Relaxed structures: W4TaN5

In W4TaN5 at 3 GPa, every Ta atom was replaced by Al, Ti or Cr. Each began in the structure of W4TaN5, and the atoms and the lattice relaxed at 3 GPa within its symmetry.

W4TiN5 (I4/m), at 3 GPa, relaxed in PBEsol (VASP):
{"group": "I4/m", "cell": {"a": 6.785, "c": 4.324}, "sites": [["N", "2a", 0, 0, 0], ["N", "8h", 0.1191, 0.2801, 0.5], ["Ti", "2b", 0, 0, 0.5], ["W", "8h", 0.0847, 0.3287, 0]]}

W4TiN5 (I4/m), at 3 GPa, relaxed in r2SCAN (VASP):
{"group": "I4/m", "cell": {"a": 6.838, "c": 4.342}, "sites": [["N", "2a", 0, 0, 0], ["N", "8h", 0.1198, 0.2775, 0.5], ["Ti", "2b", 0, 0, 0.5], ["W", "8h", 0.0826, 0.331, 0]]}

W4CrN5 (I4/m), at 3 GPa, spin-polarized, relaxed in PBEsol (VASP):
{"group": "I4/m", "cell": {"a": 6.829, "c": 4.197}, "sites": [["Cr", "2b", 0, 0, 0.5], ["N", "2a", 0, 0, 0], ["N", "8h", 0.1171, 0.2744, 0.5], ["W", "8h", 0.0841, 0.3253, 0]]}

W4CrN5 (I4/m), at 3 GPa, spin-polarized, relaxed in r2SCAN (VASP):
{"group": "I4/m", "cell": {"a": 6.895, "c": 4.212}, "sites": [["Cr", "2b", 0, 0, 0.5], ["N", "2a", 0, 0, 0], ["N", "8h", 0.1186, 0.2741, 0.5], ["W", "8h", 0.0837, 0.3288, 0]]}
